Computed properties of Na2Mg2AsP (P-4m2)

Na2Mg2AsP was built from NaCdAs (F-43m) by replacing 50% of the As by P in an ordered pattern, then replacing Cd by Mg.

How was it computed?
We optimised the atoms and lattice with plane-wave r2SCAN in VASP, keeping the symmetry. We then ran the hybrid HSE06 (VASP) on the result. For comparison we relaxed it with PBEsol (Quantum ESPRESSO) and the machine-learned potential PET-OMAD-S.

Computing times, on virtual CPUs of a shared Intel Xeon server
Method | k-points | One run
r2SCAN (VASP) | 6×6×4 | not given
r2SCAN (GPAW) | 6×6×4 | 2.5 min on 2 CPUs
PBEsol (Quantum ESPRESSO) | 6×6×4 | not given
rMGGAC (VASP) | 6×6×4 | not given
TPSS (VASP) | 6×6×4 | not given
HSEsol (VASP) | 3×3×2 | not given
HSE06 (VASP) | 4×4×3 | not given
PET-OMAD-S | n/a | under 1 s on 1 CPU
One run is the wall time to compute the 6-atom cell from scratch, at fixed geometry with those k-points, plus any analysis of its bands, orbitals and charges, which differs between methods. Semilocal runs correct the energies, forces and stresses of HSE06 (VASP) for a coarse k-mesh, and a single run's time leaves them out.

The formation energy's elemental references include orthorhombic P. The HSE06 k-mesh is coarse, which can put its gap about 0.1 eV off.

Where are the atoms?
data_Na2Mg2AsP
_symmetry_space_group_name_H-M 'P-4m2'
_symmetry_Int_Tables_number 115
_cell_length_a 4.524
_cell_length_b 4.524
_cell_length_c 6.4
_cell_angle_alpha 90
_cell_angle_beta 90
_cell_angle_gamma 90
loop_
_atom_site_label
_atom_site_fract_x
_atom_site_fract_y
_atom_site_fract_z
Na1 0 0.5 0.2458
As1 0.5 0.5 0.5
P1 0 0 0
Mg1 0.5 0 0.2456

What is known of its stability?
At 0 K, PET-OMAD-S finds no imaginary vibration in a supercell of 48 atoms.

What does the calculation predict?
Property | r2SCAN | HSE06 | PBEsol | PET-OMAD-S
Band gap (eV) | 1.85 | 2.00 | 1.18 | n/a
Formation energy (eV/atom) | −0.694 | n/a | −0.521 | −0.519
Volume per atom (Å³) | 21.83 | n/a | 21.91 | 21.95
Bulk modulus (GPa) | n/a | n/a | n/a | 42
Harmonic-mean electron mass (m_e) | 0.160 | 0.142 | 0.111 | n/a
Harmonic-mean hole mass (m_e) | 0.37 | 0.34 | 0.28 | n/a

In r2SCAN the gap is direct; the valence edge is mainly As p and P p; the conduction edge is mainly P s, Mg s and As s.